NiPdAl (P4/nbm)

NiPdAl was modelled from Co2B (I4/mcm) by replacing Co by Pd, then replacing B by Al, then making a 2 + 2 superlattice of Pd and Ni (001) planes.

Method
r2SCAN: meta-GGA DFT (our DFT code), gave the structure
HSE06: hybrid DFT (our DFT code), relaxed for itself
MACE-MPA-0: machine-learned potential, relaxed for itself
HSE12s: hybrid DFT (our DFT code), relaxed for itself

Computing times, on virtual CPUs of a shared AMD EPYC server
Method | k-points | One run
r2SCAN (our DFT code) | 5×5×3 | 74 s on 1 CPU
r2SCAN (VASP) | 5×5×3 | not given
r2SCAN (our DFT code, second run) | 5×5×3 | 43 s on 1 CPU
HSE06 (our DFT code) | 5×5×3 | 80 s on 8 CPUs
HSE12s (our DFT code) | 5×5×3 | 66 s on 8 CPUs
MACE-MPA-0 | n/a | under 1 s on 1 CPU
One run is the wall time to compute the 24-atom cell from scratch, at fixed geometry with those k-points, plus any analysis of its bands, orbitals and charges, which differs between methods.

The properties listed below are for a state with no moment on Ni. HSE06 tends to make a metal's bands too wide and its moments too large, so a GGA is often nearer to measurement. HSE12s tends to make a metal's bands too wide and its moments too large, so a GGA is often nearer to measurement. HSE12s is a refit of the screened hybrid HSE06, with more exact exchange of half the range. The density of states is a broadened average over interpolated bands, and can be 20% or more from the value at the Fermi level itself.

Structure
{"space_group": "P4/nbm (No. 125, origin choice 1)", "abc_angstrom": [5.61, 5.61, 10.259], "angles": [90, 90, 90], "sites": [["Al", "2a", 0, 0, 0], ["Al", "2b", 0, 0, 0.5], ["Al", "4g", 0, 0, 0.2386], ["Ni", "8m", 0.1525, 0.3475, 0.1117], ["Pd", "8m", 0.3354, 0.1646, 0.3645]]}

Properties
Method | Formation energy (eV/atom) | Volume per atom (Å³) | Density of states within 0.4 eV of E_F (states/eV per atom)
r2SCAN | −0.402 | 13.45 | 0.53
HSE06 | −0.504 | 13.48 | 0.33
MACE-MPA-0 | −0.425 | 13.90 | n/a
HSE12s | n/a | 13.41 | 0.31

It has no band gap in r2SCAN. It has none in HSE06 or HSE12s either. The force field EAM has no result, as it relaxes the crystal to another structure.

Stability
At 0 K, PBEsol in our DFT code finds it unstable, with imaginary vibration at the zone centre (down to 39i cm⁻¹).